Crystal record: HfTi2Pt4P4 (I-42m)

HfTi2Pt4P4 was built from HfTi2Pt4Sb4 (I-42m) by replacing Sb by P.

Method
Structure relaxed by r2SCAN in our DFT code. Also run on that structure: the hybrid HSE06 (VASP).

Computing times, on virtual CPUs of a shared AMD EPYC server
Method | k-points | One run
r2SCAN (our DFT code) | 6×6×6 | 1.7 min on 1 CPU
HSE06 (VASP) | 3×3×3 | not given
PBE0-1/3+SOC (our DFT code) | 3×3×3 | 3.3 min on 8 CPUs
PBEsol+DMFT (w2dynamics) | 6×6×6 | not given
One run is the wall time to compute the 11-atom cell from scratch, at fixed geometry with those k-points, plus any analysis of its bands, orbitals and charges, which differs between methods. Semilocal runs correct the energies, forces and stresses of PBE0-1/3+SOC (our DFT code) for a coarse k-mesh, and a single run's time leaves them out. DMFT's k-points and times are for primitive cells, which can have fewer atoms, and one run covers its bands and all the iterations of its loop.

Spin-orbit coupling is left out of the properties listed below, though the crystal holds Pt. The formation energy's elemental references include orthorhombic P. For the thermal conductivity, force constants were fitted to randomly displaced supercells, with k-meshes of their own, for the phonons' Boltzmann equation with three-phonon, four-phonon and isotope scattering. The crystal is perfect, ordered and at its 0 K volume, and conduction and scattering by electrons are left out. With r2SCAN or PBEsol, half of about 90 measured crystals came within a fifth and nine in ten within a factor of 2, not counting the softest and most anharmonic, for which no value is given. A random alloy can conduct several times less than an ordered one, and tens of times less if its masses differ widely.

Properties
Method | Band gap (eV) | Formation energy (eV/atom) | Volume per atom (Å³) | Mean lattice thermal conductivity at 300 K (W/(m K))
r2SCAN | 0.96 | −0.870 | 18.12 | 6.17
HSE06 | 1.53 | n/a | n/a | n/a

In r2SCAN the gap is indirect; the conduction edge is mainly Ti d. PBE0-1/3 typically makes a semiconductor's gap 1.1 eV too wide. The hybrid PBE0-1/3+SOC in our DFT code disagrees on the band gap, giving 2.46 eV. Dynamical mean-field theory (PBEsol+DMFT in w2dynamics; U = 3.7 eV and J = 0.57 eV on Ti d; a static U of 2 eV on P p) describes the paramagnet at 600 K. Such results depend on U and J, and a gap is typically 0.6 eV off. The paramagnet is an insulator, whose states are 26% Ti d just below the gap and 67% just above. It has a gap of about 0.8 eV and no large unscreened d moment.

Stability
At 0 K, r2SCAN finds no imaginary vibration at the zone centre.

Structure
The crystal is tetragonal (I-42m). Its primitive cell in extended XYZ format, in Å:
11
Lattice="-2.9476 2.9476 5.7348 2.9476 -2.9476 5.7348 2.9476 2.9476 -5.7348" pbc="T T T"
Ti 2.948 0 2.867
Ti 0 2.948 2.867
P 2.948 0 0
P 0 2.948 0
P 0 0 2.929
P 0 0 8.54
Hf 0 0 0
Pt -1.475 1.475 7.261
Pt 1.475 1.475 4.208
Pt 1.475 -1.475 7.261
Pt 1.473 1.473 -1.526